Relaxed structures: TaS2

Hydrostatic pressure was applied to TaS2. The atoms and the lattice relaxed at each pressure.

TaS2 (R-3m), relaxed in vdW-DF-cx (SIESTA):
{"group": "R-3m", "cell": {"a": 3.331, "c": 17.82}, "sites": [["S", "6c", 0, 0, 0.2466], ["Ta", "3a", 0, 0, 0]]}

TaS2 (R-3m), at 2 GPa, relaxed in r2SCAN+D3(BJ) (VASP):
{"group": "R-3m", "cell": {"a": 3.339, "c": 17.66}, "sites": [["S", "6c", 0, 0, 0.2471], ["Ta", "3a", 0, 0, 0]]}

TaS2 (R-3m), at 2 GPa, relaxed in rev-vdW-DF2 (VASP):
{"group": "R-3m", "cell": {"a": 3.324, "c": 17.687}, "sites": [["S", "6c", 0, 0, 0.2457], ["Ta", "3a", 0, 0, 0]]}

TaS2 (R-3m), at 2 GPa, relaxed in LDA (GPAW):
{"group": "R-3m", "cell": {"a": 3.267, "c": 17.345}, "sites": [["S", "6c", 0, 0, 0.2445], ["Ta", "3a", 0, 0, 0]]}

TaS2 (R-3m), at 2 GPa, relaxed in vdW-DF-cx (SIESTA):
{"group": "R-3m", "cell": {"a": 3.307, "c": 17.434}, "sites": [["S", "6c", 0, 0, 0.2444], ["Ta", "3a", 0, 0, 0]]}

TaS2 (R-3m), at 4 GPa, relaxed in r2SCAN+D3(BJ) (VASP):
{"group": "R-3m", "cell": {"a": 3.318, "c": 17.362}, "sites": [["S", "6c", 0, 0, 0.2454], ["Ta", "3a", 0, 0, 0]]}

TaS2 (R-3m), at 4 GPa, relaxed in rev-vdW-DF2 (VASP):
{"group": "R-3m", "cell": {"a": 3.302, "c": 17.4}, "sites": [["S", "6c", 0, 0, 0.244], ["Ta", "3a", 0, 0, 0]]}

TaS2 (R-3m), at 4 GPa, relaxed in LDA (GPAW):
{"group": "R-3m", "cell": {"a": 3.247, "c": 17.096}, "sites": [["S", "6c", 0, 0, 0.243], ["Ta", "3a", 0, 0, 0]]}

TaS2 (R-3m), at 4 GPa, relaxed in vdW-DF-cx (SIESTA):
{"group": "R-3m", "cell": {"a": 3.286, "c": 17.189}, "sites": [["S", "6c", 0, 0, 0.2429], ["Ta", "3a", 0, 0, 0]]}

TaS2 (R-3m), at 6 GPa, relaxed in r2SCAN+D3(BJ) (VASP):
{"group": "R-3m", "cell": {"a": 3.298, "c": 17.147}, "sites": [["S", "6c", 0, 0, 0.2441], ["Ta", "3a", 0, 0, 0]]}

TaS2 (R-3m), at 6 GPa, relaxed in rev-vdW-DF2 (VASP):
{"group": "R-3m", "cell": {"a": 3.281, "c": 17.193}, "sites": [["S", "6c", 0, 0, 0.2427], ["Ta", "3a", 0, 0, 0]]}

TaS2 (R-3m), at 6 GPa, relaxed in LDA (GPAW):
{"group": "R-3m", "cell": {"a": 3.228, "c": 16.91}, "sites": [["S", "6c", 0, 0, 0.2417], ["Ta", "3a", 0, 0, 0]]}

TaS2 (R-3m), at 6 GPa, relaxed in vdW-DF-cx (SIESTA):
{"group": "R-3m", "cell": {"a": 3.266, "c": 17.007}, "sites": [["S", "6c", 0, 0, 0.2418], ["Ta", "3a", 0, 0, 0]]}
